Relaxed structures: Sn4Se5S3

A uniaxial stress strained Sn4Se5S3 along [001]. Positive strain is tensile. Indices refer to the conventional cell of the ordered crystal (Cm). On the hexagonal axes of the simpler crystal in which S and Se aren't told apart, [001] is of the type <0001>. The atoms and the rest of the lattice relaxed, so that the only stress is the imposed one.

Sn4Se5S3 (Cm), relaxed in PBE+D3(BJ):
{"group": "Cm", "cell": {"a": 13.068, "b": 7.553, "c": 5.95, "beta": 90.31}, "sites": [["S", "2a", 0.1653, 0, 0.7553], ["S", "2a", 0.1658, 0.5, 0.7525], ["S", "2a", 0.3332, 0.5, 0.241], ["Se", "2a", 0.3338, 0, 0.2664], ["Se", "4b", 0.0845, 0.2517, 0.2696], ["Se", "4b", 0.4165, 0.2517, 0.7269], ["Sn", "2a", 0.0002, 0, 0.0024], ["Sn", "2a", 0.0009, 0.5, 0.9963], ["Sn", "4b", 0.2495, 0.2517, 0.9965]]}

Sn4Se5S3 (Cm), +1.5% uniaxial strain along [001], relaxed in PBE+D3(BJ):
{"group": "Cm", "cell": {"a": 13.048, "b": 7.542, "c": 6.039, "beta": 90.33}, "sites": [["S", "2a", 0.1653, 0, 0.7584], ["S", "2a", 0.1657, 0.5, 0.7557], ["S", "2a", 0.3334, 0.5, 0.2379], ["Se", "2a", 0.334, 0, 0.2633], ["Se", "4b", 0.0844, 0.2516, 0.2663], ["Se", "4b", 0.4164, 0.2515, 0.7301], ["Sn", "2a", 0.0002, 0, 0.0018], ["Sn", "2a", 0.0009, 0.5, 0.9965], ["Sn", "4b", 0.2495, 0.2517, 0.9968]]}

Sn4Se5S3 (Cm), +3% uniaxial strain along [001], relaxed in PBE+D3(BJ):
{"group": "Cm", "cell": {"a": 13.032, "b": 7.532, "c": 6.128, "beta": 90.35}, "sites": [["S", "2a", 0.1653, 0, 0.7615], ["S", "2a", 0.1656, 0.5, 0.759], ["S", "2a", 0.3336, 0.5, 0.2348], ["Se", "2a", 0.3341, 0, 0.2602], ["Se", "4b", 0.0843, 0.2515, 0.263], ["Se", "4b", 0.4163, 0.2513, 0.7333], ["Sn", "2a", 0.0002, 0, 0.0013], ["Sn", "2a", 0.0009, 0.5, 0.9967], ["Sn", "4b", 0.2495, 0.2516, 0.997]]}

Sn4Se5S3 (Cm), +4.5% uniaxial strain along [001], relaxed in PBE+D3(BJ):
{"group": "Cm", "cell": {"a": 13.019, "b": 7.525, "c": 6.217, "beta": 90.38}, "sites": [["S", "2a", 0.1653, 0, 0.7645], ["S", "2a", 0.1656, 0.5, 0.7623], ["S", "2a", 0.3337, 0.5, 0.2316], ["Se", "2a", 0.3343, 0, 0.2571], ["Se", "4b", 0.0843, 0.2514, 0.2596], ["Se", "4b", 0.4163, 0.251, 0.7365], ["Sn", "2a", 0.0002, 0, 0.0008], ["Sn", "2a", 0.0008, 0.5, 0.9968], ["Sn", "4b", 0.2495, 0.2515, 0.9972]]}

Sn4Se5S3 (Cm), +4.5% uniaxial strain along [001], other dimensions held, relaxed in PBE+D3(BJ):
{"group": "Cm", "cell": {"a": 13.068, "b": 7.553, "c": 6.217, "beta": 90.32}, "sites": [["S", "2a", 0.1654, 0, 0.7652], ["S", "2a", 0.1656, 0.5, 0.763], ["S", "2a", 0.3337, 0.5, 0.2309], ["Se", "2a", 0.3342, 0, 0.2565], ["Se", "4b", 0.0841, 0.2513, 0.259], ["Se", "4b", 0.4164, 0.2509, 0.7372], ["Sn", "2a", 0.0002, 0, 0.0006], ["Sn", "2a", 0.0009, 0.5, 0.9969], ["Sn", "4b", 0.2495, 0.2516, 0.9973]]}
